ScTiInAl (I4/mmm)

This crystal was derived from Zr2InAl (P4/mmm) by replacing 50% of the Zr by Sc in an ordered pattern, then replacing Zr by Ti.

Method
The geometry is from r2SCAN (our DFT code, 500 eV cutoff) under symmetry constraints. Values from the hybrid HSE06 (our DFT code) and PBEsol (our DFT code) follow a separate relaxation.

Computing times, on virtual CPUs of a shared AMD EPYC server
Method | k-points | One run
r2SCAN (our DFT code) | 8×8×8 | 90 s on 1 CPU
PBEsol (our DFT code) | 8×8×8 | 61 s on 1 CPU
r2SCAN+SOC (VASP) | 8×8×8 | not given
r2SCAN (our DFT code, second run) | 8×8×8 | 50 s on 1 CPU
HSE06 (our DFT code) | 7×7×7 | 41 s on 12 CPUs
PBEsol+DMFT (w2dynamics) | 8×8×8 | not given
One run is the wall time to compute the 8-atom cell from scratch, at fixed geometry with those k-points, plus any analysis of its bands, orbitals and charges, which differs between methods. DMFT's k-points and times are for primitive cells, which can have fewer atoms, and one run covers its bands and all the iterations of its loop.

r2SCAN tends to overstate a metal's moments. HSE06 tends to make a metal's bands too wide and its moments too large, so a GGA is often nearer to measurement. Bulk ScTiInAl was computed with parallel spins. At its relaxed geometry under PBEsol, the lower of two antiparallel starts ends within 15 meV per magnetic atom, so the true order is left open. That test may not hold for r2SCAN, which finds much larger moments.

Structure
{"space_group": "I4/mmm (No. 139)", "abc_angstrom": [4.244, 4.244, 17.146], "angles": [90, 90, 90], "sites": [["Al", "4d", 0, 0.5, 0.25], ["Sc", "4e", 0, 0, 0.1325], ["Ti", "4e", 0, 0, 0.3663], ["In", "4c", 0, 0.5, 0]]}

Stability
At 0 K, r2SCAN finds no imaginary vibration at the zone centre.

Properties
Property | Method and value
Formation energy (eV/atom) | r2SCAN gives −0.444, HSE06 gives −0.461, PBEsol gives −0.357
Spin moment per atom (μB) | r2SCAN gives 0.45, HSE06 gives 0.49, PBEsol gives 0.28
Volume per atom (Å³) | r2SCAN gives 19.30, HSE06 gives 19.46, PBEsol gives 18.66
Bulk modulus (GPa) | HSE06 gives 85, PBEsol gives 91

It has no band gap in r2SCAN, and the states at the Fermi level are mainly Ti d and Sc d. It has none in HSE06 either. LDA in the program Quantum ESPRESSO disagrees on the spin moment per atom, giving 0.00 μB. Dynamical mean-field theory (PBEsol+DMFT in w2dynamics; U = 3.7 eV and J = 0.57 eV on Ti d) describes the paramagnet at 600 K. Such results depend on U and J. The paramagnet is a metal whose quasiparticles are damped, so its mass enhancement is rough. It has a mass enhancement of 1.8 and unscreened d moments of up to 0.8 μB.